Hf3Co2PtPb3 (P-6)

The starting structure is that of Hf3PtPd2Ga3 (P-6), with Pd replaced by Co, and Ga replaced by Pb.

Method
VASP relaxed the atoms and the lattice in PBE, with PBE PAW potentials (Co, Hf_pv, Pt, Pb_d), a 520 eV cutoff, Gaussian smearing of 0.1 eV and 4×4×4 k-points along the computed cell's own vectors. The spins are collinear and spin–orbit coupling is left out, so no moment has an orbital part. An atom's moment is the part within a sphere round it, so the atoms' moments needn't add up to the cell's.

Computing times, on virtual CPUs of a shared Intel Xeon server
Method | k-points | Work | Runs | Total CPU time
PBE (VASP) | 4×4×4 | 1 cell of 18 atoms, relaxed | 6 | 2.5 h
A total includes any relaxation, mostly from another method's geometry, and further runs for band edges, spin states, other properties or references, whose cells and meshes can differ.

The PBE formation energy is against the pure elements, each relaxed by the same method, and has no fitted corrections. In a test on known compounds, such values lay typically 0.05 eV per atom from measured enthalpies, and over 0.18 in one case of ten. It doesn't show whether the crystal is stable against other compounds.

Structure
The crystal is hexagonal (P-6). Its 18-atom cell in JSON:
{"lattice_angstrom": [[7.3486, 0.0, 0.0], [-3.6743, 6.3641, 0.0], [0.0, 0.0, 7.3103]], "species": ["Co", "Co", "Co", "Co", "Hf", "Hf", "Hf", "Hf", "Hf", "Hf", "Pt", "Pt", "Pb", "Pb", "Pb", "Pb", "Pb", "Pb"], "fractional": [[0.3333, 0.6667, 0.0], [0.3333, 0.6667, 0.5], [0.6667, 0.3333, 0.7981], [0.6667, 0.3333, 0.2019], [0.7328, 0.0624, 0.0], [0.3297, 0.2672, 0.0], [0.9376, 0.6703, 0.0], [0.3661, 0.2843, 0.5], [0.7157, 0.0818, 0.5], [0.9182, 0.6339, 0.5], [0.0, 0.0, 0.298], [0.0, 0.0, 0.702], [0.5945, 0.6601, 0.752], [0.0655, 0.4055, 0.752], [0.3399, 0.9345, 0.752], [0.5945, 0.6601, 0.248], [0.0655, 0.4055, 0.248], [0.3399, 0.9345, 0.248]]}

Spin moments in μB, in the same order of atoms:
PBE: 0.00 0.00 0.00 0.00 0.00 0.00 0.00 0.00 0.00 0.00 0.00 0.00 0.00 0.00 0.00 0.00 0.00 0.00

Results
Property | Method and value
Net spin moment of the 18-atom cell | PBE gives 0.00 μB
Formation energy | PBE gives −0.218 eV/atom
Volume | PBE gives 18.99 Å³ per atom

In PBE the state given has no atom with a moment of 0.1 μB or more, and no gap or one of under 0.1 eV. Its spins started with sizes of 2.5 μB on Co. The crystal was first relaxed from a start with parallel spins, and two other patterns of signs were then tried at that geometry. Both ended with much the same moments as the first. An order that wasn't tried may lie lower. The relaxation kept the symmetry of the atoms and their starting spins. Any distortions of under 0.02 Å were then averaged out.